Relaxed structures: Ge2Si5

In Ge2Si5, one Ge atom in 8 (site 4 of 4) was replaced by C, P or As. All runs used one cell of 28 atoms, in which the atoms and the lattice relaxed.

Ge2Si5 (Imm2), relaxed in r2SCAN (VASP):
{"group": "Imm2", "cell": {"a": 3.888, "b": 3.89, "c": 38.479}, "sites": [["Ge", "2a", 0, 0, 0.3567], ["Ge", "2a", 0, 0, 0.642], ["Ge", "2b", 0, 0.5, 0.7494], ["Ge", "2b", 0, 0.5, 0.8946], ["Si", "2a", 0, 0, 0.0708], ["Si", "2a", 0, 0, 0.2131], ["Si", "2a", 0, 0, 0.5007], ["Si", "2a", 0, 0, 0.7858], ["Si", "2a", 0, 0, 0.9308], ["Si", "2b", 0, 0.5, 0.0358], ["Si", "2b", 0, 0.5, 0.1784], ["Si", "2b", 0, 0.5, 0.3205], ["Si", "2b", 0, 0.5, 0.4657], ["Si", "2b", 0, 0.5, 0.6057]]}

C substituting for Ge (site 4 of 4) in Ge2Si5 (Imm2), 1 in 8, relaxed in r2SCAN (VASP):
28
Lattice="-3.8317 3.8305 0 3.8315 3.8303 0 1.9158 -1.9153 -18.8835" pbc="T T T"
Si 0 3.83 -18.803
Si 0 0 -18.67
Si 3.83 1.84 -17.373
Si 0.002 1.991 -17.373
Si -1.916 1.915 -16.011
Si 1.916 1.915 -16.008
Si 1.652 0 -14.662
Si 2.179 3.831 -14.662
C 0 0 -13.522
Ge 0 3.83 -13.517
Si 0 1.649 -12.378
Si 3.832 2.181 -12.378
Si -1.916 1.915 -11.036
Si 1.916 1.915 -11.039
Ge -1.835 3.833 -9.623
Ge 1.835 3.828 -9.623
Si 0 0 -8.278
Si 0 3.83 -8.139
Si -0.006 1.883 -6.859
Si 0.006 5.777 -6.859
Ge 1.916 1.915 -5.464
Ge -1.916 1.915 -5.439
Ge -1.904 3.844 -3.98
Ge 1.903 3.816 -3.98
Si 0 0 -2.585
Si 0 3.83 -2.564
Si -0.03 1.91 -1.216
Si 0.03 5.75 -1.216

C substituting for Ge (site 4 of 4) in Ge2Si5 (Imm2), 1 in 8, relaxed in PBEsol (GPAW):
28
Lattice="-3.8364 3.8343 0 3.8367 3.8346 0 1.9182 -1.9171 -18.8666" pbc="T T T"
Si 0 3.834 -18.787
Si 0 0 -18.621
Si 3.834 1.83 -17.341
Si 0.002 2.004 -17.341
Si -1.918 1.917 -15.983
Si 1.918 1.917 -15.979
Si 1.64 0 -14.643
Si 2.196 3.835 -14.643
C 0 0 -13.515
Ge 0 3.834 -13.511
Si -0.001 1.637 -12.383
Si 3.837 2.198 -12.383
Si 1.918 1.917 -11.055
Si -1.918 1.917 -11.05
Ge -1.824 3.838 -9.633
Ge 1.824 3.831 -9.633
Si 0 0 -8.301
Si 0 3.834 -8.124
Si -0.009 1.874 -6.864
Si 0.009 5.795 -6.864
Ge 1.918 1.917 -5.466
Ge -1.918 1.917 -5.43
Ge 1.902 3.816 -3.97
Ge -1.902 3.853 -3.97
Si 0 0 -2.572
Si 0 3.834 -2.542
Si -0.041 1.91 -1.199
Si 0.041 5.759 -1.199

C substituting for Ge (site 4 of 4) in Ge2Si5 (Imm2), 1 in 8, relaxed in LDA (CP2K):
28
Lattice="-3.7915 3.7907 0 3.7931 3.7923 0 1.8958 -1.8954 -18.6663" pbc="T T T"
Si 0.001 3.791 -18.598
Si 0 0 -18.441
Si 3.791 1.812 -17.168
Si 0.003 1.98 -17.168
Si -1.896 1.895 -15.818
Si 1.897 1.896 -15.815
Si 1.626 0 -14.485
Si 2.167 3.792 -14.485
C 0 0 -13.362
Ge 0.001 3.791 -13.361
Si 0 1.626 -12.238
Si 3.793 2.167 -12.238
Si -1.896 1.895 -10.909
Si 1.897 1.896 -10.914
Ge -1.808 3.794 -9.516
Ge 1.81 3.789 -9.516
Si 0 0 -8.197
Si 0.001 3.791 -8.039
Si -0.007 1.858 -6.779
Si 0.009 5.725 -6.779
Ge -1.896 1.895 -5.371
Ge 1.897 1.896 -5.402
Ge -1.881 3.808 -3.942
Ge 1.883 3.775 -3.942
Si 0 0 -2.565
Si 0.001 3.791 -2.539
Si -0.038 1.889 -1.204
Si 0.04 5.693 -1.204

P substituting for Ge (site 4 of 4) in Ge2Si5 (Imm2), 1 in 8, relaxed in r2SCAN (VASP):
28
Lattice="-3.8689 3.8671 0 3.8717 3.8699 0 1.9345 -1.9335 -19.181" pbc="T T T"
Si 0 0 -19.111
Si 0.001 3.868 -19.146
Si 3.871 1.913 -17.774
Si 0.001 1.957 -17.774
Si -1.934 1.934 -16.433
Si 1.936 1.935 -16.433
Si 1.9 0.001 -15.109
Si 1.971 3.869 -15.109
P 0 0 -13.734
Ge 0.001 3.868 -13.735
Si 0.001 1.898 -12.366
Si 3.871 1.972 -12.366
Si -1.934 1.934 -11.051
Si 1.936 1.935 -11.05
Ge -1.909 3.867 -9.644
Ge 1.912 3.87 -9.644
Si 0 0 -8.253
Si 0.001 3.868 -8.216
Si 0 1.926 -6.9
Si 0.003 5.811 -6.9
Ge -1.934 1.934 -5.503
Ge 1.936 1.935 -5.507
Ge -1.931 3.871 -4.038
Ge 1.934 3.866 -4.038
Si 0 0 -2.644
Si 0.001 3.868 -2.64
Si -0.007 1.933 -1.3
Si 0.01 5.804 -1.3

P substituting for Ge (site 4 of 4) in Ge2Si5 (Imm2), 1 in 8, relaxed in PBEsol (GPAW):
28
Lattice="-3.8736 3.8709 0 3.8779 3.8752 0 1.9368 -1.9355 -19.1883" pbc="T T T"
Si 0.002 3.873 -19.154
Si 0 0 -19.109
Si 3.876 1.912 -17.78
Si 0.002 1.963 -17.78
Si -1.937 1.935 -16.442
Si 1.939 1.938 -16.441
Si 1.899 0.001 -15.118
Si 1.979 3.874 -15.118
P 0 0 -13.745
Ge 0.002 3.873 -13.745
Si 0.001 1.896 -12.376
Si 3.877 1.98 -12.376
Si -1.937 1.935 -11.061
Si 1.939 1.938 -11.062
Ge -1.907 3.872 -9.651
Ge 1.911 3.874 -9.651
Si 0 0 -8.261
Si 0.002 3.873 -8.214
Si -0.001 1.925 -6.905
Si 0.005 5.821 -6.905
Ge -1.937 1.935 -5.501
Ge 1.939 1.938 -5.508
Ge -1.932 3.876 -4.034
Ge 1.936 3.87 -4.034
Si 0 0 -2.636
Si 0.002 3.873 -2.629
Si -0.009 1.935 -1.293
Si 0.013 5.811 -1.293

P substituting for Ge (site 4 of 4) in Ge2Si5 (Imm2), 1 in 8, relaxed in LDA (CP2K):
28
Lattice="-3.8301 3.8287 0 3.8326 3.8311 0 1.9151 -1.9143 -18.972" pbc="T T T"
Si 0 0 -18.905
Si 0.001 3.83 -18.946
Si 0.001 1.94 -17.584
Si 3.832 1.891 -17.584
Si -1.915 1.914 -16.255
Si 1.916 1.916 -16.255
Si 1.884 0.001 -14.941
Si 1.949 3.83 -14.941
P 0 0 -13.581
Ge 0.001 3.83 -13.582
Si 0.001 1.882 -12.227
Si 3.832 1.949 -12.227
Si -1.915 1.914 -10.92
Si 1.916 1.916 -10.92
Ge -1.888 3.829 -9.533
Ge 1.89 3.83 -9.533
Si 0 0 -8.163
Si 0.001 3.83 -8.121
Si -0.001 1.905 -6.819
Si 0.003 5.754 -6.819
Ge -1.915 1.914 -5.438
Ge 1.916 1.916 -5.443
Ge -1.911 3.833 -4.003
Ge 1.913 3.827 -4.003
Si 0 0 -2.627
Si 0.001 3.83 -2.621
Si -0.009 1.913 -1.293
Si 0.011 5.746 -1.293

As substituting for Ge (site 4 of 4) in Ge2Si5 (Imm2), 1 in 8, relaxed in r2SCAN (VASP):
28
Lattice="-3.8828 3.8786 0 3.8849 3.8806 0 1.9414 -1.9393 -19.2567" pbc="T T T"
Si 0 0 -19.225
Si 0.001 3.88 -19.235
Si 0.001 1.947 -17.878
Si 3.884 1.933 -17.878
Si -1.941 1.939 -16.542
Si 1.942 1.94 -16.542
Si 1.966 0.001 -15.226
Si 1.919 3.88 -15.226
As 0 0 -13.791
Ge 0.001 3.88 -13.793
Si 3.884 1.917 -12.361
Si 0.001 1.963 -12.361
Si -1.941 1.939 -11.053
Si 1.942 1.94 -11.052
Ge -1.932 3.879 -9.648
Ge 1.934 3.881 -9.648
Si 0 0 -8.246
Si 0.001 3.88 -8.235
Si 0.001 1.938 -6.908
Si 0.001 5.821 -6.908
Ge -1.941 1.939 -5.516
Ge 1.942 1.94 -5.517
Ge -1.94 3.88 -4.052
Ge 1.942 3.879 -4.052
Si 0 0 -2.66
Si 0.001 3.88 -2.659
Si -0.001 1.94 -1.319
Si 0.003 5.82 -1.319

As substituting for Ge (site 4 of 4) in Ge2Si5 (Imm2), 1 in 8, relaxed in PBEsol (GPAW):
28
Lattice="-3.8882 3.8826 0 3.8915 3.8859 0 1.9441 -1.9413 -19.2694" pbc="T T T"
Si 0 0 -19.234
Si 0.002 3.884 -19.246
Si 3.891 1.935 -17.891
Si 0.001 1.951 -17.891
Si -1.944 1.941 -16.558
Si 1.946 1.943 -16.558
Si 1.966 0.001 -15.241
Si 1.926 3.885 -15.241
As 0 0 -13.807
Ge 0.002 3.884 -13.808
Si 3.89 1.922 -12.374
Si 0.001 1.963 -12.374
Si -1.944 1.941 -11.065
Si 1.946 1.943 -11.064
Ge -1.933 3.883 -9.655
Ge 1.936 3.885 -9.655
Si 0 0 -8.252
Si 0.002 3.884 -8.237
Si 0.001 1.94 -6.913
Si 0.003 5.829 -6.913
Ge -1.944 1.941 -5.516
Ge 1.946 1.943 -5.518
Ge -1.942 3.885 -4.049
Ge 1.945 3.884 -4.049
Si 0 0 -2.653
Si 0.002 3.884 -2.651
Si -0.001 1.942 -1.314
Si 0.004 5.827 -1.314

As substituting for Ge (site 4 of 4) in Ge2Si5 (Imm2), 1 in 8, relaxed in LDA (CP2K):
28
Lattice="-3.8436 3.8404 0 3.8457 3.8425 0 1.9218 -1.9202 -19.0485" pbc="T T T"
Si 0 0 -19.023
Si 0.001 3.841 -19.035
Si 0.001 1.929 -17.691
Si 3.845 1.914 -17.691
Si -1.922 1.92 -16.367
Si 1.923 1.921 -16.367
Si 1.95 0.001 -15.061
Si 1.896 3.842 -15.061
As 0 0 -13.639
Ge 0.001 3.841 -13.64
Si 0.001 1.948 -12.221
Si 3.845 1.895 -12.221
Si -1.922 1.92 -10.921
Si 1.923 1.921 -10.921
Ge -1.911 3.841 -9.535
Ge 1.914 3.842 -9.535
Si 0 0 -8.154
Si 0.001 3.841 -8.141
Si 0 1.919 -6.826
Si 0.002 5.764 -6.826
Ge -1.922 1.92 -5.451
Ge 1.923 1.921 -5.453
Ge -1.92 3.842 -4.017
Ge 1.922 3.841 -4.017
Si 0 0 -2.643
Si 0.001 3.841 -2.641
Si -0.001 1.92 -1.314
Si 0.003 5.763 -1.314
